Relaxed structures: Rb2ScSbTe4

In Rb2ScSbTe4, every Te atom was replaced by S or Se. Each began in the structure of Rb2ScSbTe4, and the atoms and the lattice relaxed within its symmetry.

Rb2ScSbTe4 (P2/m), relaxed in LDA (GPAW):
{"group": "P2/m", "cell": {"a": 7.538, "b": 4.298, "c": 8.56, "beta": 106.54}, "sites": [["Rb", "1a", 0, 0, 0], ["Rb", "1e", 0.5, 0.5, 0], ["Sb", "1g", 0.5, 0, 0.5], ["Sc", "1f", 0, 0.5, 0.5], ["Te", "2m", 0.2212, 0, 0.6926], ["Te", "2n", 0.2552, 0.5, 0.3028]]}

Rb2ScSbTe4 (P2/m), relaxed in vdW-DF-cx (SIESTA):
{"group": "P2/m", "cell": {"a": 7.694, "b": 4.388, "c": 8.754, "beta": 106.49}, "sites": [["Rb", "1a", 0, 0, 0], ["Rb", "1e", 0.5, 0.5, 0], ["Sb", "1g", 0.5, 0, 0.5], ["Sc", "1f", 0, 0.5, 0.5], ["Te", "2m", 0.2197, 0, 0.6925], ["Te", "2n", 0.2538, 0.5, 0.3026]]}

Rb2ScSbS4 (P2/m), relaxed in PBEsol (VASP):
{"group": "P2/m", "cell": {"a": 6.873, "b": 3.913, "c": 7.806, "beta": 106.45}, "sites": [["Rb", "1a", 0, 0, 0], ["Rb", "1e", 0.5, 0.5, 0], ["S", "2m", 0.2169, 0, 0.6857], ["S", "2n", 0.2549, 0.5, 0.3083], ["Sb", "1g", 0.5, 0, 0.5], ["Sc", "1f", 0, 0.5, 0.5]]}

Rb2ScSbS4 (P2/m), relaxed in LDA (GPAW):
{"group": "P2/m", "cell": {"a": 6.799, "b": 3.865, "c": 7.694, "beta": 106.46}, "sites": [["Rb", "1a", 0, 0, 0], ["Rb", "1e", 0.5, 0.5, 0], ["S", "2m", 0.2169, 0, 0.687], ["S", "2n", 0.2538, 0.5, 0.3066], ["Sb", "1g", 0.5, 0, 0.5], ["Sc", "1f", 0, 0.5, 0.5]]}

Rb2ScSbS4 (P2/m), relaxed in HSE06 (VASP):
{"group": "P2/m", "cell": {"a": 6.912, "b": 3.946, "c": 7.906, "beta": 106.45}, "sites": [["Rb", "1a", 0, 0, 0], ["Rb", "1e", 0.5, 0.5, 0], ["S", "2m", 0.2172, 0, 0.6841], ["S", "2n", 0.2568, 0.5, 0.3107], ["Sb", "1g", 0.5, 0, 0.5], ["Sc", "1f", 0, 0.5, 0.5]]}

Rb2ScSbSe4 (P2/m), relaxed in PBEsol (VASP):
{"group": "P2/m", "cell": {"a": 7.156, "b": 4.077, "c": 8.132, "beta": 106.49}, "sites": [["Rb", "1a", 0, 0, 0], ["Rb", "1e", 0.5, 0.5, 0], ["Sb", "1g", 0.5, 0, 0.5], ["Sc", "1f", 0, 0.5, 0.5], ["Se", "2m", 0.2182, 0, 0.6886], ["Se", "2n", 0.2545, 0.5, 0.3058]]}

Rb2ScSbSe4 (P2/m), relaxed in LDA (GPAW):
{"group": "P2/m", "cell": {"a": 7.073, "b": 4.025, "c": 8.002, "beta": 106.51}, "sites": [["Rb", "1a", 0, 0, 0], ["Rb", "1e", 0.5, 0.5, 0], ["Sb", "1g", 0.5, 0, 0.5], ["Sc", "1f", 0, 0.5, 0.5], ["Se", "2m", 0.2182, 0, 0.6902], ["Se", "2n", 0.2533, 0.5, 0.3037]]}

Rb2ScSbSe4 (P2/m), relaxed in HSE06 (VASP):
{"group": "P2/m", "cell": {"a": 7.198, "b": 4.111, "c": 8.234, "beta": 106.48}, "sites": [["Rb", "1a", 0, 0, 0], ["Rb", "1e", 0.5, 0.5, 0], ["Sb", "1g", 0.5, 0, 0.5], ["Sc", "1f", 0, 0.5, 0.5], ["Se", "2m", 0.2186, 0, 0.6868], ["Se", "2n", 0.2566, 0.5, 0.3083]]}

Rb2ScSbSe4 (P2/m), relaxed in vdW-DF-cx (SIESTA):
{"group": "P2/m", "cell": {"a": 7.214, "b": 4.106, "c": 8.178, "beta": 106.49}, "sites": [["Rb", "1a", 0, 0, 0], ["Rb", "1e", 0.5, 0.5, 0], ["Sb", "1g", 0.5, 0, 0.5], ["Sc", "1f", 0, 0.5, 0.5], ["Se", "2m", 0.2164, 0, 0.6899], ["Se", "2n", 0.2515, 0.5, 0.3035]]}
